Crystal record: Sc4TaN5 (Immm)

The starting structure is a calculated one from the Alexandria database (agm006133359).

How was it computed?
VASP relaxed the cell in r2SCAN, with PBE PAW potentials (N, Sc_sv, Ta_pv), a 520 eV cutoff, Gaussian smearing of 0.1 eV. A copy was also relaxed with PBEsol (VASP), the machine-learned potential MACE-MPA-0 and vdW-DF2 (VASP).

Computing times, on virtual CPUs of a shared Intel Xeon server
Method | k-points | One run
r2SCAN (VASP) | 10×10×10 | not given
r2SCAN (GPAW) | 10×10×10 | 1.9 h on 8 CPUs
PBEsol (VASP) | 10×10×10 | not given
vdW-DF2 (VASP) | 10×10×10 | not given
MACE-MPA-0 | n/a | under 1 s on 1 CPU
One run is the wall time to compute the 10-atom cell from scratch, at fixed geometry with those k-points, plus any analysis of its bands, orbitals and charges, which differs between methods.

vdW-DF2 is the second nonlocal van der Waals functional, made for molecules. The density of states is a broadened average over interpolated bands, and can be 20% or more from the value at the Fermi level itself.

Where are the atoms?
data_Sc4TaN5
_symmetry_space_group_name_H-M 'Immm'
_symmetry_Int_Tables_number 71
_cell_length_a 3.157
_cell_length_b 4.452
_cell_length_c 15.861
_cell_angle_alpha 90
_cell_angle_beta 90
_cell_angle_gamma 90
loop_
_atom_site_label
_atom_site_fract_x
_atom_site_fract_y
_atom_site_fract_z
N1 0 0.5 0
N2 0.5 0 0.0965
N3 0 0.5 0.1999
Sc1 0 0 0.1995
Sc2 0 0 0.3992
Ta1 0 0 0

What does the calculation predict?
Property | r2SCAN | PBEsol | MACE-MPA-0 | vdW-DF2
Formation energy (eV/atom) | −2.056 | −1.987 | −1.853 | −1.854
Volume per atom (Å³) | 11.15 | 10.89 | 11.14 | 11.76
Bulk modulus (GPa) | n/a | n/a | 234 | n/a
Density of states within 0.4 eV of E_F (states/eV per atom) | 0.19 | 0.19 | n/a | 0.22

It has no band gap in r2SCAN, and the states at the Fermi level are mainly Sc d and Ta d.

What is known of its stability?
At 0 K, MACE-MPA-0 finds no imaginary vibration in a supercell of 80 atoms.